Relaxed structures: YRhAuAg

In YRhAuAg, one Au atom in 8 was replaced by Pt or Hg. All runs used one cell of 32 atoms, in which the atoms and the lattice relaxed.

YRhAuAg (Pmmm), relaxed in r2SCAN+SOC:
{"group": "Pmmm", "cell": {"a": 4.009, "b": 4.096, "c": 4.407}, "sites": [["Ag", "1g", 0, 0.5, 0.5], ["Au", "1d", 0.5, 0, 0.5], ["Rh", "1f", 0.5, 0.5, 0], ["Y", "1a", 0, 0, 0]]}

YRhAuAg (Pmmm), relaxed in HSE06:
{"group": "Pmmm", "cell": {"a": 4.001, "b": 4.081, "c": 4.448}, "sites": [["Ag", "1g", 0, 0.5, 0.5], ["Au", "1d", 0.5, 0, 0.5], ["Rh", "1f", 0.5, 0.5, 0], ["Y", "1a", 0, 0, 0]]}

YRhAuAg (Pmmm), relaxed in HSEsol:
{"group": "Pmmm", "cell": {"a": 3.966, "b": 4.026, "c": 4.393}, "sites": [["Ag", "1g", 0, 0.5, 0.5], ["Au", "1d", 0.5, 0, 0.5], ["Rh", "1f", 0.5, 0.5, 0], ["Y", "1a", 0, 0, 0]]}

Pt substituting for Au in YRhAuAg (Pmmm), 1 in 8, relaxed in r2SCAN:
{"group": "Fmmm", "cell": {"a": 8.84, "b": 15.952, "c": 16.366}, "sites": [["Ag", "16m", 0, 0.1241, 0.1252], ["Ag", "16m", 0, 0.1249, 0.3755], ["Au", "4b", 0, 0, 0.5], ["Au", "8c", 0, 0.25, 0.25], ["Au", "8h", 0, 0.2488, 0.5], ["Au", "8i", 0, 0, 0.2508], ["Pt", "4a", 0, 0, 0], ["Rh", "16j", 0.25, 0.25, 0.1245], ["Rh", "16n", 0.2491, 0, 0.1259], ["Y", "16k", 0.25, 0.1253, 0.25], ["Y", "16o", 0.2448, 0.1225, 0]]}

Pt substituting for Au in YRhAuAg (Pmmm), 1 in 8, relaxed in PBEsol:
{"group": "Fmmm", "cell": {"a": 8.721, "b": 15.872, "c": 16.19}, "sites": [["Ag", "16m", 0, 0.1242, 0.1251], ["Ag", "16m", 0, 0.1249, 0.3754], ["Au", "4b", 0, 0, 0.5], ["Au", "8c", 0, 0.25, 0.25], ["Au", "8h", 0, 0.2489, 0.5], ["Au", "8i", 0, 0, 0.2507], ["Pt", "4a", 0, 0, 0], ["Rh", "16j", 0.25, 0.25, 0.1246], ["Rh", "16n", 0.2492, 0, 0.1258], ["Y", "16k", 0.25, 0.1253, 0.25], ["Y", "16o", 0.2453, 0.1226, 0]]}

Pt substituting for Au in YRhAuAg (Pmmm), 1 in 8, relaxed in HSE06:
{"group": "Fmmm", "cell": {"a": 8.887, "b": 15.928, "c": 16.307}, "sites": [["Ag", "16m", 0, 0.1241, 0.1252], ["Ag", "16m", 0, 0.1249, 0.3755], ["Au", "4b", 0, 0, 0.5], ["Au", "8c", 0, 0.25, 0.25], ["Au", "8h", 0, 0.2488, 0.5], ["Au", "8i", 0, 0, 0.2507], ["Pt", "4a", 0, 0, 0], ["Rh", "16j", 0.25, 0.25, 0.1245], ["Rh", "16n", 0.2492, 0, 0.1261], ["Y", "16k", 0.25, 0.1253, 0.25], ["Y", "16o", 0.2444, 0.1222, 0]]}

Hg substituting for Au in YRhAuAg (Pmmm), 1 in 8, relaxed in r2SCAN:
{"group": "Fmmm", "cell": {"a": 8.828, "b": 16.125, "c": 16.449}, "sites": [["Ag", "16m", 0, 0.125, 0.1256], ["Ag", "16m", 0, 0.1264, 0.3748], ["Au", "4a", 0, 0, 0], ["Au", "8c", 0, 0.25, 0.25], ["Au", "8h", 0, 0.2487, 0.5], ["Au", "8i", 0, 0, 0.251], ["Hg", "4b", 0, 0, 0.5], ["Rh", "16j", 0.25, 0.25, 0.1257], ["Rh", "16n", 0.2489, 0, 0.1241], ["Y", "16k", 0.25, 0.1246, 0.25], ["Y", "16o", 0.2454, 0.1275, 0]]}

Hg substituting for Au in YRhAuAg (Pmmm), 1 in 8, relaxed in PBEsol:
{"group": "Fmmm", "cell": {"a": 8.707, "b": 16.046, "c": 16.257}, "sites": [["Ag", "16m", 0, 0.125, 0.1255], ["Ag", "16m", 0, 0.1263, 0.3748], ["Au", "4a", 0, 0, 0], ["Au", "8c", 0, 0.25, 0.25], ["Au", "8h", 0, 0.2489, 0.5], ["Au", "8i", 0, 0, 0.2508], ["Hg", "4b", 0, 0, 0.5], ["Rh", "16j", 0.25, 0.25, 0.1256], ["Rh", "16n", 0.249, 0, 0.1243], ["Y", "16k", 0.25, 0.1246, 0.25], ["Y", "16o", 0.2457, 0.1274, 0]]}

Hg substituting for Au in YRhAuAg (Pmmm), 1 in 8, relaxed in r2SCAN+SOC:
{"group": "Fmmm", "cell": {"a": 8.812, "b": 16.124, "c": 16.424}, "sites": [["Ag", "16m", 0, 0.125, 0.1256], ["Ag", "16m", 0, 0.1264, 0.3748], ["Au", "4a", 0, 0, 0], ["Au", "8c", 0, 0.25, 0.25], ["Au", "8h", 0, 0.2488, 0.5], ["Au", "8i", 0, 0, 0.2509], ["Hg", "4b", 0, 0, 0.5], ["Rh", "16j", 0.25, 0.25, 0.1257], ["Rh", "16n", 0.249, 0, 0.1241], ["Y", "16k", 0.25, 0.1246, 0.25], ["Y", "16o", 0.2455, 0.1275, 0]]}

Hg substituting for Au in YRhAuAg (Pmmm), 1 in 8, relaxed in HSE06:
{"group": "Fmmm", "cell": {"a": 8.892, "b": 16.099, "c": 16.371}, "sites": [["Ag", "16m", 0, 0.125, 0.1255], ["Ag", "16m", 0, 0.1264, 0.3748], ["Au", "4a", 0, 0, 0], ["Au", "8c", 0, 0.25, 0.25], ["Au", "8h", 0, 0.2488, 0.5], ["Au", "8i", 0, 0, 0.2508], ["Hg", "4b", 0, 0, 0.5], ["Rh", "16j", 0.25, 0.25, 0.1256], ["Rh", "16n", 0.2492, 0, 0.1239], ["Y", "16k", 0.25, 0.1245, 0.25], ["Y", "16o", 0.2453, 0.1277, 0]]}

Hg substituting for Au in YRhAuAg (Pmmm), 1 in 8, relaxed in HSEsol:
{"group": "Fmmm", "cell": {"a": 8.785, "b": 15.941, "c": 16.161}, "sites": [["Ag", "16m", 0, 0.125, 0.3745], ["Ag", "16m", 0, 0.1262, 0.1252], ["Au", "4b", 0, 0, 0.5], ["Au", "8c", 0, 0.25, 0.25], ["Au", "8h", 0, 0.2488, 0], ["Au", "8i", 0, 0, 0.2493], ["Hg", "4a", 0, 0, 0], ["Rh", "16j", 0.25, 0.25, 0.1256], ["Rh", "16n", 0.2495, 0, 0.376], ["Y", "16k", 0.25, 0.1246, 0.25], ["Y", "16o", 0.2454, 0.1275, 0.5]]}
